Tetragonal Mg3CdO4 from first principles

Mg3CdO4 was built from Mg3ZnO4 (P4/nmm; itself made from MgO by substitution) by replacing Zn by Cd.

r2SCAN: meta-GGA DFT (VASP), gave the structure
HSE06: hybrid DFT (VASP), relaxed for itself
PBEsol: plane-wave DFT (VASP), relaxed for itself

Computing times, on virtual CPUs of a shared Intel Xeon server
Method | k-points | One run
r2SCAN (VASP) | 11×11×2 | 3.5 min on 12 CPUs
PBEsol (VASP) | 11×11×2 | 2.9 min on 2 CPUs
DD-RSH-CAM (VASP) | 6×6×1 | 12 min on 12 CPUs
HSE06 (VASP) | 10×10×2 | 70 min on 16 CPUs
One run is the wall time to compute the 16-atom cell from scratch, at fixed geometry with those k-points, plus any analysis of its bands, orbitals and charges, which differs between methods. HSE06 (VASP) takes its exact exchange from every second k-point along each axis. One run of DD-RSH-CAM (VASP) leaves out the run for its permittivity.

The crystal is tetragonal (P4/nmm). Its primitive cell in extended XYZ format, in Å:
16
Lattice="3.1053 0 0 0 3.1053 0 0 0 17.4491" pbc="T T T"
O 1.553 0 16.45
O 0 1.553 0.999
O 1.553 0 3.339
O 0 1.553 5.673
O 1.553 0 7.696
O 0 1.553 9.754
O 1.553 0 11.776
O 0 1.553 14.11
Mg 0 1.553 16.395
Mg 1.553 0 1.055
Mg 1.553 0 5.63
Mg 0 1.553 7.709
Mg 1.553 0 9.741
Mg 0 1.553 11.819
Cd 1.553 0 14.113
Cd 0 1.553 3.336

Property | Method and value
Band gap (eV) | r2SCAN gives 1.93, HSE06 gives 2.82, PBEsol gives 1.25
Formation energy (eV/atom) | r2SCAN gives −2.484, HSE06 gives −2.295, PBEsol gives −2.295
Volume per atom (Å³) | r2SCAN gives 10.52, HSE06 gives 10.51, PBEsol gives 10.54
Bulk modulus (GPa) | PBEsol gives 153
Harmonic-mean electron mass (m_e) | r2SCAN gives 0.345, PBEsol gives 0.301

In r2SCAN the gap is indirect; the valence edge is mainly O p and Cd d; the conduction edge is mainly Cd s and O s. The hybrid DD-RSH-CAM in the program VASP disagrees on the band gap, giving 4.19 eV.

At 0 K, r2SCAN finds no imaginary vibration at the zone centre, though the machine-learned potential SevenNet-0 finds it unstable, with imaginary vibration in a supercell of 64 atoms (down to 118i cm⁻¹).